Relaxed structures: ZrTa2IrSi4

In ZrTa2IrSi4, every Ta atom was replaced by V, Nb, Mo or Hf. Each began in the structure of ZrTa2IrSi4, and the atoms and the lattice relaxed within its symmetry.

ZrTa2IrSi4 (Pm), relaxed in PBEsol (GPAW):
{"group": "Pm", "cell": {"a": 5.08, "b": 3.827, "c": 6.324, "beta": 96.41}, "sites": [["Ir", "1b", 0.0657, 0.5, 0.8751], ["Si", "1a", 0.1857, 0, 0.5699], ["Si", "1a", 0.3283, 0, 0.9996], ["Si", "1b", 0.5975, 0.5, 0.9337], ["Si", "1b", 0.8979, 0.5, 0.4727], ["Ta", "1a", 0.6753, 0, 0.6681], ["Ta", "1b", 0.388, 0.5, 0.3036], ["Zr", "1a", 0.8616, 0, 0.1772]]}

ZrV2IrSi4 (Pm), unstable to distortion according to a learned potential, relaxed in PBEsol (GPAW):
{"group": "Pm", "cell": {"a": 4.836, "b": 3.781, "c": 6.24, "beta": 90.94}, "sites": [["Ir", "1b", 0.1104, 0.5, 0.8404], ["Si", "1a", 0.1668, 0, 0.5617], ["Si", "1a", 0.3488, 0, 0.0178], ["Si", "1b", 0.6304, 0.5, 0.9355], ["Si", "1b", 0.8512, 0.5, 0.4792], ["V", "1a", 0.6508, 0, 0.6813], ["V", "1b", 0.3772, 0.5, 0.2988], ["Zr", "1a", 0.8643, 0, 0.1853]]}

ZrNb2IrSi4 (Pm), relaxed in PBEsol (GPAW):
{"group": "Pm", "cell": {"a": 4.978, "b": 3.812, "c": 6.437, "beta": 92.59}, "sites": [["Ir", "1b", 0.1033, 0.5, 0.8493], ["Nb", "1a", 0.6496, 0, 0.6768], ["Nb", "1b", 0.3785, 0.5, 0.3008], ["Si", "1a", 0.1577, 0, 0.5672], ["Si", "1a", 0.3423, 0, 0.0118], ["Si", "1b", 0.6307, 0.5, 0.9435], ["Si", "1b", 0.8692, 0.5, 0.4695], ["Zr", "1a", 0.8687, 0, 0.1811]]}

ZrHf2IrSi4 (Pm), relaxed in PBEsol (GPAW):
{"group": "Pm", "cell": {"a": 5.154, "b": 3.834, "c": 6.497, "beta": 92.18}, "sites": [["Hf", "1a", 0.6401, 0, 0.6746], ["Hf", "1b", 0.3805, 0.5, 0.3214], ["Ir", "1b", 0.1187, 0.5, 0.8303], ["Si", "1a", 0.1423, 0, 0.5715], ["Si", "1a", 0.3366, 0, 0.0179], ["Si", "1b", 0.6448, 0.5, 0.9447], ["Si", "1b", 0.8732, 0.5, 0.4633], ["Zr", "1a", 0.8637, 0, 0.1763]]}

ZrV2IrSi4 (Pm), held on the lattice of ZrTa2IrSi4, relaxed in PBEsol (GPAW):
{"group": "Pm", "cell": {"a": 5.081, "b": 3.827, "c": 6.324, "beta": 96.45}, "sites": [["Ir", "1b", 0.0757, 0.5, 0.8638], ["Si", "1a", 0.1868, 0, 0.5767], ["Si", "1a", 0.3361, 0, 0.0111], ["Si", "1b", 0.604, 0.5, 0.9252], ["Si", "1b", 0.8713, 0.5, 0.4799], ["V", "1a", 0.6718, 0, 0.6732], ["V", "1b", 0.3902, 0.5, 0.2914], ["Zr", "1a", 0.8642, 0, 0.1789]]}
